Relaxed structures: Zn4SSe3

In Zn4SSe3, every Zn atom was replaced by Mg, Cd or Hg. Each began in the structure of Zn4SSe3, and the atoms and the lattice relaxed within its symmetry.

Zn4SSe3 (R3m), relaxed in r2SCAN:
{"group": "R3m", "cell": {"a": 3.957, "c": 38.789}, "sites": [["S", "3a", 0, 0, 0.9399], ["Se", "3a", 0, 0, 0.1919], ["Se", "3a", 0, 0, 0.4403], ["Se", "3a", 0, 0, 0.6887], ["Zn", "3a", 0, 0, 0.0001], ["Zn", "3a", 0, 0, 0.2553], ["Zn", "3a", 0, 0, 0.5035], ["Zn", "3a", 0, 0, 0.7518]]}

Mg4SSe3 (R3m), relaxed in r2SCAN:
{"group": "R3m", "cell": {"a": 4.153, "c": 40.74}, "sites": [["Mg", "3a", 0, 0, 0], ["Mg", "3a", 0, 0, 0.2553], ["Mg", "3a", 0, 0, 0.5035], ["Mg", "3a", 0, 0, 0.7518], ["S", "3a", 0, 0, 0.9399], ["Se", "3a", 0, 0, 0.1921], ["Se", "3a", 0, 0, 0.4404], ["Se", "3a", 0, 0, 0.6886]]}

Cd4SSe3 (R3m), relaxed in r2SCAN:
{"group": "R3m", "cell": {"a": 4.291, "c": 42.076}, "sites": [["Cd", "3a", 0, 0, 0.2482], ["Cd", "3a", 0, 0, 0.4965], ["Cd", "3a", 0, 0, 0.7448], ["Cd", "3a", 0, 0, 0.9998], ["S", "3a", 0, 0, 0.0603], ["Se", "3a", 0, 0, 0.3112], ["Se", "3a", 0, 0, 0.5596], ["Se", "3a", 0, 0, 0.808]]}

Hg4SSe3 (R3m), relaxed in r2SCAN:
{"group": "R3m", "cell": {"a": 4.327, "c": 42.424}, "sites": [["Hg", "3a", 0, 0, 0.0002], ["Hg", "3a", 0, 0, 0.2552], ["Hg", "3a", 0, 0, 0.5034], ["Hg", "3a", 0, 0, 0.7518], ["S", "3a", 0, 0, 0.9397], ["Se", "3a", 0, 0, 0.192], ["Se", "3a", 0, 0, 0.4405], ["Se", "3a", 0, 0, 0.6889]]}

Hg4SSe3 (R3m), relaxed in PBEsol:
{"group": "R3m", "cell": {"a": 4.291, "c": 42.064}, "sites": [["Hg", "3a", 0, 0, 0.2482], ["Hg", "3a", 0, 0, 0.4966], ["Hg", "3a", 0, 0, 0.7447], ["Hg", "3a", 0, 0, 0.9999], ["S", "3a", 0, 0, 0.0603], ["Se", "3a", 0, 0, 0.3111], ["Se", "3a", 0, 0, 0.5595], ["Se", "3a", 0, 0, 0.808]]}
